Relaxed structures: Cd5ZnSe2Te4

In Cd5ZnSe2Te4, every Cd atom was replaced by Mg, Hg or Pb. Each began in the structure of Cd5ZnSe2Te4, and the atoms and the lattice relaxed within its symmetry.

Cd5ZnSe2Te4 (P3m1), relaxed in PBEsol+U (VASP):
{"group": "P3m1", "cell": {"a": 4.443, "c": 21.808}, "sites": [["Cd", "1a", 0, 0, 0.8342], ["Cd", "1b", "1/3", "2/3", 0.0107], ["Cd", "1b", "1/3", "2/3", 0.4999], ["Cd", "1c", "2/3", "1/3", 0.1679], ["Cd", "1c", "2/3", "1/3", 0.6567], ["Se", "1b", "1/3", "2/3", 0.1314], ["Se", "1b", "1/3", "2/3", 0.6206], ["Te", "1a", 0, 0, 0.4516], ["Te", "1a", 0, 0, 0.9623], ["Te", "1c", "2/3", "1/3", 0.2971], ["Te", "1c", "2/3", "1/3", 0.7856], ["Zn", "1a", 0, 0, 0.332]]}

Cd5ZnSe2Te4 (P3m1), relaxed in r2SCAN+SOC (our DFT code):
{"group": "P3m1", "cell": {"a": 4.482, "c": 22.018}, "sites": [["Cd", "1a", 0, 0, 0.8341], ["Cd", "1b", "1/3", "2/3", 0.0105], ["Cd", "1b", "1/3", "2/3", 0.5007], ["Cd", "1c", "2/3", "1/3", 0.167], ["Cd", "1c", "2/3", "1/3", 0.6569], ["Se", "1b", "1/3", "2/3", 0.1309], ["Se", "1b", "1/3", "2/3", 0.621], ["Te", "1a", 0, 0, 0.4526], ["Te", "1a", 0, 0, 0.9622], ["Te", "1c", "2/3", "1/3", 0.2961], ["Te", "1c", "2/3", "1/3", 0.7857], ["Zn", "1a", 0, 0, 0.3323]]}

Cd5ZnSe2Te4 (P3m1), relaxed in SCAN+rVV10 (VASP):
{"group": "P3m1", "cell": {"a": 4.452, "c": 21.853}, "sites": [["Cd", "1a", 0, 0, 0.8348], ["Cd", "1b", "1/3", "2/3", 0.0105], ["Cd", "1b", "1/3", "2/3", 0.5006], ["Cd", "1c", "2/3", "1/3", 0.1667], ["Cd", "1c", "2/3", "1/3", 0.6573], ["Se", "1b", "1/3", "2/3", 0.131], ["Se", "1b", "1/3", "2/3", 0.6213], ["Te", "1a", 0, 0, 0.452], ["Te", "1a", 0, 0, 0.9626], ["Te", "1c", "2/3", "1/3", 0.2958], ["Te", "1c", "2/3", "1/3", 0.7861], ["Zn", "1a", 0, 0, 0.3313]]}

Cd5ZnSe2Te4 (P3m1), relaxed in vdW-DF-C09 (SIESTA):
{"group": "P3m1", "cell": {"a": 4.429, "c": 21.801}, "sites": [["Cd", "1a", 0, 0, 0.8343], ["Cd", "1b", "1/3", "2/3", 0.0113], ["Cd", "1b", "1/3", "2/3", 0.5014], ["Cd", "1c", "2/3", "1/3", 0.1666], ["Cd", "1c", "2/3", "1/3", 0.6564], ["Se", "1b", "1/3", "2/3", 0.1315], ["Se", "1b", "1/3", "2/3", 0.6215], ["Te", "1a", 0, 0, 0.4523], ["Te", "1a", 0, 0, 0.9623], ["Te", "1c", "2/3", "1/3", 0.2957], ["Te", "1c", "2/3", "1/3", 0.7852], ["Zn", "1a", 0, 0, 0.3316]]}

Mg5ZnSe2Te4 (P3m1), relaxed in PBEsol (our DFT code) (doubtful: two programs disagree under PBEsol):
{"group": "P3m1", "cell": {"a": 4.383, "c": 21.58}, "sites": [["Mg", "1a", 0, 0, 0.8337], ["Mg", "1b", "1/3", "2/3", 0.0118], ["Mg", "1b", "1/3", "2/3", 0.503], ["Mg", "1c", "2/3", "1/3", 0.1645], ["Mg", "1c", "2/3", "1/3", 0.6558], ["Se", "1b", "1/3", "2/3", 0.1309], ["Se", "1b", "1/3", "2/3", 0.6221], ["Te", "1a", 0, 0, 0.4543], ["Te", "1a", 0, 0, 0.9626], ["Te", "1c", "2/3", "1/3", 0.294], ["Te", "1c", "2/3", "1/3", 0.7849], ["Zn", "1a", 0, 0, 0.3325]]}

Mg5ZnSe2Te4 (P3m1), relaxed in PBEsol+U (VASP):
{"group": "P3m1", "cell": {"a": 4.377, "c": 21.574}, "sites": [["Mg", "1a", 0, 0, 0.8338], ["Mg", "1b", "1/3", "2/3", 0.0122], ["Mg", "1b", "1/3", "2/3", 0.5025], ["Mg", "1c", "2/3", "1/3", 0.1651], ["Mg", "1c", "2/3", "1/3", 0.6556], ["Se", "1b", "1/3", "2/3", 0.1313], ["Se", "1b", "1/3", "2/3", 0.6217], ["Te", "1a", 0, 0, 0.4534], ["Te", "1a", 0, 0, 0.9627], ["Te", "1c", "2/3", "1/3", 0.2947], ["Te", "1c", "2/3", "1/3", 0.7846], ["Zn", "1a", 0, 0, 0.3324]]}

Mg5ZnSe2Te4 (P3m1), relaxed in r2SCAN+SOC (our DFT code):
{"group": "P3m1", "cell": {"a": 4.403, "c": 21.657}, "sites": [["Mg", "1a", 0, 0, 0.8336], ["Mg", "1b", "1/3", "2/3", 0.0112], ["Mg", "1b", "1/3", "2/3", 0.5032], ["Mg", "1c", "2/3", "1/3", 0.164], ["Mg", "1c", "2/3", "1/3", 0.6562], ["Se", "1b", "1/3", "2/3", 0.1302], ["Se", "1b", "1/3", "2/3", 0.6222], ["Te", "1a", 0, 0, 0.4552], ["Te", "1a", 0, 0, 0.9626], ["Te", "1c", "2/3", "1/3", 0.2935], ["Te", "1c", "2/3", "1/3", 0.7853], ["Zn", "1a", 0, 0, 0.3328]]}

Mg5ZnSe2Te4 (P3m1), relaxed in SCAN+rVV10 (VASP):
{"group": "P3m1", "cell": {"a": 4.38, "c": 21.53}, "sites": [["Mg", "1a", 0, 0, 0.8337], ["Mg", "1b", "1/3", "2/3", 0.0116], ["Mg", "1b", "1/3", "2/3", 0.5032], ["Mg", "1c", "2/3", "1/3", 0.164], ["Mg", "1c", "2/3", "1/3", 0.656], ["Se", "1b", "1/3", "2/3", 0.1306], ["Se", "1b", "1/3", "2/3", 0.6223], ["Te", "1a", 0, 0, 0.4548], ["Te", "1a", 0, 0, 0.9628], ["Te", "1c", "2/3", "1/3", 0.2935], ["Te", "1c", "2/3", "1/3", 0.7851], ["Zn", "1a", 0, 0, 0.3323]]}

Mg5ZnSe2Te4 (P3m1), relaxed in HSE06 (our DFT code):
{"group": "P3m1", "cell": {"a": 4.408, "c": 21.669}, "sites": [["Mg", "1a", 0, 0, 0.8336], ["Mg", "1b", "1/3", "2/3", 0.0109], ["Mg", "1b", "1/3", "2/3", 0.5035], ["Mg", "1c", "2/3", "1/3", 0.1637], ["Mg", "1c", "2/3", "1/3", 0.6565], ["Se", "1b", "1/3", "2/3", 0.1299], ["Se", "1b", "1/3", "2/3", 0.6226], ["Te", "1a", 0, 0, 0.4556], ["Te", "1a", 0, 0, 0.9625], ["Te", "1c", "2/3", "1/3", 0.293], ["Te", "1c", "2/3", "1/3", 0.7855], ["Zn", "1a", 0, 0, 0.3328]]}

Mg5ZnSe2Te4 (P3m1), relaxed in r2SCAN0 (VASP):
{"group": "P3m1", "cell": {"a": 4.38, "c": 21.571}, "sites": [["Mg", "1a", 0, 0, 0.8336], ["Mg", "1b", "1/3", "2/3", 0.0111], ["Mg", "1b", "1/3", "2/3", 0.5037], ["Mg", "1c", "2/3", "1/3", 0.1638], ["Mg", "1c", "2/3", "1/3", 0.6563], ["Se", "1b", "1/3", "2/3", 0.1299], ["Se", "1b", "1/3", "2/3", 0.6224], ["Te", "1a", 0, 0, 0.4555], ["Te", "1a", 0, 0, 0.9624], ["Te", "1c", "2/3", "1/3", 0.2931], ["Te", "1c", "2/3", "1/3", 0.7852], ["Zn", "1a", 0, 0, 0.3329]]}

Mg5ZnSe2Te4 (P3m1), relaxed in vdW-DF-C09 (SIESTA):
{"group": "P3m1", "cell": {"a": 4.399, "c": 21.621}, "sites": [["Mg", "1a", 0, 0, 0.8337], ["Mg", "1b", "1/3", "2/3", 0.0114], ["Mg", "1b", "1/3", "2/3", 0.5023], ["Mg", "1c", "2/3", "1/3", 0.1653], ["Mg", "1c", "2/3", "1/3", 0.6561], ["Se", "1b", "1/3", "2/3", 0.1311], ["Se", "1b", "1/3", "2/3", 0.6219], ["Te", "1a", 0, 0, 0.4539], ["Te", "1a", 0, 0, 0.9627], ["Te", "1c", "2/3", "1/3", 0.2944], ["Te", "1c", "2/3", "1/3", 0.7852], ["Zn", "1a", 0, 0, 0.3319]]}

Hg5ZnSe2Te4 (P3m1), relaxed in PBEsol+U (VASP):
{"group": "P3m1", "cell": {"a": 4.465, "c": 21.88}, "sites": [["Hg", "1a", 0, 0, 0.8344], ["Hg", "1b", "1/3", "2/3", 0.0103], ["Hg", "1b", "1/3", "2/3", 0.499], ["Hg", "1c", "2/3", "1/3", 0.1693], ["Hg", "1c", "2/3", "1/3", 0.6568], ["Se", "1b", "1/3", "2/3", 0.1311], ["Se", "1b", "1/3", "2/3", 0.6199], ["Te", "1a", 0, 0, 0.4512], ["Te", "1a", 0, 0, 0.9619], ["Te", "1c", "2/3", "1/3", 0.2983], ["Te", "1c", "2/3", "1/3", 0.7857], ["Zn", "1a", 0, 0, 0.3321]]}

Hg5ZnSe2Te4 (P3m1), relaxed in r2SCAN+SOC (our DFT code):
{"group": "P3m1", "cell": {"a": 4.49, "c": 22.021}, "sites": [["Hg", "1a", 0, 0, 0.8344], ["Hg", "1b", "1/3", "2/3", 0.01], ["Hg", "1b", "1/3", "2/3", 0.5], ["Hg", "1c", "2/3", "1/3", 0.1681], ["Hg", "1c", "2/3", "1/3", 0.6571], ["Se", "1b", "1/3", "2/3", 0.1303], ["Se", "1b", "1/3", "2/3", 0.6206], ["Te", "1a", 0, 0, 0.4526], ["Te", "1a", 0, 0, 0.9618], ["Te", "1c", "2/3", "1/3", 0.2968], ["Te", "1c", "2/3", "1/3", 0.786], ["Zn", "1a", 0, 0, 0.3324]]}

Hg5ZnSe2Te4 (P3m1), relaxed in SCAN+rVV10 (VASP):
{"group": "P3m1", "cell": {"a": 4.451, "c": 21.767}, "sites": [["Hg", "1a", 0, 0, 0.8345], ["Hg", "1b", "1/3", "2/3", 0.0083], ["Hg", "1b", "1/3", "2/3", 0.4988], ["Hg", "1c", "2/3", "1/3", 0.169], ["Hg", "1c", "2/3", "1/3", 0.6586], ["Se", "1b", "1/3", "2/3", 0.1298], ["Se", "1b", "1/3", "2/3", 0.6205], ["Te", "1a", 0, 0, 0.4529], ["Te", "1a", 0, 0, 0.9616], ["Te", "1c", "2/3", "1/3", 0.297], ["Te", "1c", "2/3", "1/3", 0.7867], ["Zn", "1a", 0, 0, 0.3322]]}

Hg5ZnSe2Te4 (P3m1), relaxed in vdW-DF-C09 (SIESTA):
{"group": "P3m1", "cell": {"a": 4.442, "c": 21.758}, "sites": [["Hg", "1a", 0, 0, 0.8341], ["Hg", "1b", "1/3", "2/3", 0.0095], ["Hg", "1b", "1/3", "2/3", 0.5001], ["Hg", "1c", "2/3", "1/3", 0.1675], ["Hg", "1c", "2/3", "1/3", 0.6574], ["Se", "1b", "1/3", "2/3", 0.1304], ["Se", "1b", "1/3", "2/3", 0.6213], ["Te", "1a", 0, 0, 0.4529], ["Te", "1a", 0, 0, 0.9617], ["Te", "1c", "2/3", "1/3", 0.2967], ["Te", "1c", "2/3", "1/3", 0.7862], ["Zn", "1a", 0, 0, 0.3324]]}

Pb5ZnSe2Te4 (P3m1), unstable to distortion according to a learned potential, relaxed in PBEsol (our DFT code):
{"group": "P3m1", "cell": {"a": 4.335, "c": 28.336}, "sites": [["Pb", "1a", 0, 0, 0.8377], ["Pb", "1b", "1/3", "2/3", 0.0195], ["Pb", "1b", "1/3", "2/3", 0.4916], ["Pb", "1c", "2/3", "1/3", 0.1846], ["Pb", "1c", "2/3", "1/3", 0.6568], ["Se", "1b", "1/3", "2/3", 0.1353], ["Se", "1b", "1/3", "2/3", 0.6077], ["Te", "1a", 0, 0, 0.4326], ["Te", "1a", 0, 0, 0.9601], ["Te", "1c", "2/3", "1/3", 0.3096], ["Te", "1c", "2/3", "1/3", 0.7784], ["Zn", "1a", 0, 0, 0.3362]]}

Pb5ZnSe2Te4 (P3m1), unstable to distortion according to a learned potential, relaxed in PBEsol+U (VASP):
{"group": "P3m1", "cell": {"a": 4.335, "c": 28.218}, "sites": [["Pb", "1a", 0, 0, 0.838], ["Pb", "1b", "1/3", "2/3", 0.0202], ["Pb", "1b", "1/3", "2/3", 0.4914], ["Pb", "1c", "2/3", "1/3", 0.1854], ["Pb", "1c", "2/3", "1/3", 0.6567], ["Se", "1b", "1/3", "2/3", 0.1355], ["Se", "1b", "1/3", "2/3", 0.6071], ["Te", "1a", 0, 0, 0.4317], ["Te", "1a", 0, 0, 0.9601], ["Te", "1c", "2/3", "1/3", 0.3102], ["Te", "1c", "2/3", "1/3", 0.778], ["Zn", "1a", 0, 0, 0.3358]]}

Pb5ZnSe2Te4 (P3m1), unstable to distortion according to a learned potential, relaxed in r2SCAN+SOC (our DFT code):
{"group": "P3m1", "cell": {"a": 4.325, "c": 29.842}, "sites": [["Pb", "1a", 0, 0, 0.836], ["Pb", "1b", "1/3", "2/3", 0.0182], ["Pb", "1b", "1/3", "2/3", 0.4885], ["Pb", "1c", "2/3", "1/3", 0.1848], ["Pb", "1c", "2/3", "1/3", 0.655], ["Se", "1b", "1/3", "2/3", 0.1373], ["Se", "1b", "1/3", "2/3", 0.6077], ["Te", "1a", 0, 0, 0.432], ["Te", "1a", 0, 0, 0.9614], ["Te", "1c", "2/3", "1/3", 0.3125], ["Te", "1c", "2/3", "1/3", 0.7793], ["Zn", "1a", 0, 0, 0.3373]]}

Pb5ZnSe2Te4 (P3m1), unstable to distortion according to a learned potential, relaxed in SCAN+rVV10 (VASP):
{"group": "P3m1", "cell": {"a": 4.305, "c": 28.811}, "sites": [["Pb", "1a", 0, 0, 0.8378], ["Pb", "1b", "1/3", "2/3", 0.0196], ["Pb", "1b", "1/3", "2/3", 0.4904], ["Pb", "1c", "2/3", "1/3", 0.1849], ["Pb", "1c", "2/3", "1/3", 0.6569], ["Se", "1b", "1/3", "2/3", 0.1355], ["Se", "1b", "1/3", "2/3", 0.6077], ["Te", "1a", 0, 0, 0.4318], ["Te", "1a", 0, 0, 0.9605], ["Te", "1c", "2/3", "1/3", 0.3099], ["Te", "1c", "2/3", "1/3", 0.779], ["Zn", "1a", 0, 0, 0.3359]]}

Pb5ZnSe2Te4 (P3m1), unstable to distortion according to a learned potential, relaxed in HSE06 (our DFT code):
{"group": "P3m1", "cell": {"a": 4.375, "c": 29.373}, "sites": [["Pb", "1a", 0, 0, 0.836], ["Pb", "1b", "1/3", "2/3", 0.0179], ["Pb", "1b", "1/3", "2/3", 0.4892], ["Pb", "1c", "2/3", "1/3", 0.1839], ["Pb", "1c", "2/3", "1/3", 0.6554], ["Se", "1b", "1/3", "2/3", 0.1371], ["Se", "1b", "1/3", "2/3", 0.6088], ["Te", "1a", 0, 0, 0.4331], ["Te", "1a", 0, 0, 0.9613], ["Te", "1c", "2/3", "1/3", 0.3114], ["Te", "1c", "2/3", "1/3", 0.7795], ["Zn", "1a", 0, 0, 0.3362]]}

Pb5ZnSe2Te4 (P3m1), unstable to distortion according to a learned potential, relaxed in r2SCAN0 (VASP):
{"group": "P3m1", "cell": {"a": 4.299, "c": 29.996}, "sites": [["Pb", "1a", 0, 0, 0.8355], ["Pb", "1b", "1/3", "2/3", 0.0177], ["Pb", "1b", "1/3", "2/3", 0.4882], ["Pb", "1c", "2/3", "1/3", 0.1845], ["Pb", "1c", "2/3", "1/3", 0.6548], ["Se", "1b", "1/3", "2/3", 0.1376], ["Se", "1b", "1/3", "2/3", 0.6081], ["Te", "1a", 0, 0, 0.4325], ["Te", "1a", 0, 0, 0.9616], ["Te", "1c", "2/3", "1/3", 0.3127], ["Te", "1c", "2/3", "1/3", 0.7795], ["Zn", "1a", 0, 0, 0.3372]]}

Pb5ZnSe2Te4 (P3m1), unstable to distortion according to a learned potential, relaxed in vdW-DF-C09 (SIESTA):
{"group": "P3m1", "cell": {"a": 4.343, "c": 28.198}, "sites": [["Pb", "1a", 0, 0, 0.8391], ["Pb", "1b", "1/3", "2/3", 0.0211], ["Pb", "1b", "1/3", "2/3", 0.4921], ["Pb", "1c", "2/3", "1/3", 0.1861], ["Pb", "1c", "2/3", "1/3", 0.6576], ["Se", "1b", "1/3", "2/3", 0.1348], ["Se", "1b", "1/3", "2/3", 0.6064], ["Te", "1a", 0, 0, 0.4316], ["Te", "1a", 0, 0, 0.9597], ["Te", "1c", "2/3", "1/3", 0.3086], ["Te", "1c", "2/3", "1/3", 0.7779], ["Zn", "1a", 0, 0, 0.3351]]}

Hg5ZnSe2Te4 (P3m1), held on the lattice of Cd5ZnSe2Te4, relaxed in r2SCAN (our DFT code):
{"group": "P3m1", "cell": {"a": 4.483, "c": 22.02}, "sites": [["Hg", "1a", 0, 0, 0.8346], ["Hg", "1b", "1/3", "2/3", 0.0103], ["Hg", "1b", "1/3", "2/3", 0.4998], ["Hg", "1c", "2/3", "1/3", 0.1685], ["Hg", "1c", "2/3", "1/3", 0.657], ["Se", "1b", "1/3", "2/3", 0.1307], ["Se", "1b", "1/3", "2/3", 0.6203], ["Te", "1a", 0, 0, 0.452], ["Te", "1a", 0, 0, 0.9618], ["Te", "1c", "2/3", "1/3", 0.2972], ["Te", "1c", "2/3", "1/3", 0.7857], ["Zn", "1a", 0, 0, 0.3323]]}

Hg5ZnSe2Te4 (P3m1), held on the lattice of Cd5ZnSe2Te4, relaxed in PBEsol (our DFT code):
{"group": "P3m1", "cell": {"a": 4.441, "c": 21.802}, "sites": [["Hg", "1a", 0, 0, 0.8345], ["Hg", "1b", "1/3", "2/3", 0.0102], ["Hg", "1b", "1/3", "2/3", 0.4998], ["Hg", "1c", "2/3", "1/3", 0.1684], ["Hg", "1c", "2/3", "1/3", 0.657], ["Se", "1b", "1/3", "2/3", 0.1308], ["Se", "1b", "1/3", "2/3", 0.6205], ["Te", "1a", 0, 0, 0.452], ["Te", "1a", 0, 0, 0.9618], ["Te", "1c", "2/3", "1/3", 0.2972], ["Te", "1c", "2/3", "1/3", 0.7857], ["Zn", "1a", 0, 0, 0.3321]]}

Hg5ZnSe2Te4 (P3m1), held on the lattice of Cd5ZnSe2Te4, relaxed in PBEsol+U (VASP):
{"group": "P3m1", "cell": {"a": 4.443, "c": 21.809}, "sites": [["Hg", "1a", 0, 0, 0.8345], ["Hg", "1b", "1/3", "2/3", 0.0105], ["Hg", "1b", "1/3", "2/3", 0.4991], ["Hg", "1c", "2/3", "1/3", 0.1694], ["Hg", "1c", "2/3", "1/3", 0.6567], ["Se", "1b", "1/3", "2/3", 0.1312], ["Se", "1b", "1/3", "2/3", 0.6199], ["Te", "1a", 0, 0, 0.451], ["Te", "1a", 0, 0, 0.9619], ["Te", "1c", "2/3", "1/3", 0.2984], ["Te", "1c", "2/3", "1/3", 0.7856], ["Zn", "1a", 0, 0, 0.3319]]}

Hg5ZnSe2Te4 (P3m1), held on the lattice of Cd5ZnSe2Te4, relaxed in r2SCAN+SOC (our DFT code):
{"group": "P3m1", "cell": {"a": 4.482, "c": 22.018}, "sites": [["Hg", "1a", 0, 0, 0.8345], ["Hg", "1b", "1/3", "2/3", 0.01], ["Hg", "1b", "1/3", "2/3", 0.5001], ["Hg", "1c", "2/3", "1/3", 0.1681], ["Hg", "1c", "2/3", "1/3", 0.6571], ["Se", "1b", "1/3", "2/3", 0.1303], ["Se", "1b", "1/3", "2/3", 0.6205], ["Te", "1a", 0, 0, 0.4525], ["Te", "1a", 0, 0, 0.9618], ["Te", "1c", "2/3", "1/3", 0.2968], ["Te", "1c", "2/3", "1/3", 0.7859], ["Zn", "1a", 0, 0, 0.3324]]}

Hg5ZnSe2Te4 (P3m1), held on the lattice of Cd5ZnSe2Te4, relaxed in SCAN+rVV10 (VASP):
{"group": "P3m1", "cell": {"a": 4.449, "c": 21.863}, "sites": [["Hg", "1a", 0, 0, 0.8345], ["Hg", "1b", "1/3", "2/3", 0.0084], ["Hg", "1b", "1/3", "2/3", 0.499], ["Hg", "1c", "2/3", "1/3", 0.1692], ["Hg", "1c", "2/3", "1/3", 0.6588], ["Se", "1b", "1/3", "2/3", 0.1295], ["Se", "1b", "1/3", "2/3", 0.6203], ["Te", "1a", 0, 0, 0.4529], ["Te", "1a", 0, 0, 0.9613], ["Te", "1c", "2/3", "1/3", 0.2969], ["Te", "1c", "2/3", "1/3", 0.7865], ["Zn", "1a", 0, 0, 0.3327]]}

Hg5ZnSe2Te4 (P3m1), held on the lattice of Cd5ZnSe2Te4, relaxed in vdW-DF-C09 (SIESTA):
{"group": "P3m1", "cell": {"a": 4.429, "c": 21.802}, "sites": [["Hg", "1a", 0, 0, 0.8343], ["Hg", "1b", "1/3", "2/3", 0.0096], ["Hg", "1b", "1/3", "2/3", 0.5003], ["Hg", "1c", "2/3", "1/3", 0.1677], ["Hg", "1c", "2/3", "1/3", 0.6576], ["Se", "1b", "1/3", "2/3", 0.1301], ["Se", "1b", "1/3", "2/3", 0.6211], ["Te", "1a", 0, 0, 0.4527], ["Te", "1a", 0, 0, 0.9615], ["Te", "1c", "2/3", "1/3", 0.2965], ["Te", "1c", "2/3", "1/3", 0.7861], ["Zn", "1a", 0, 0, 0.3325]]}
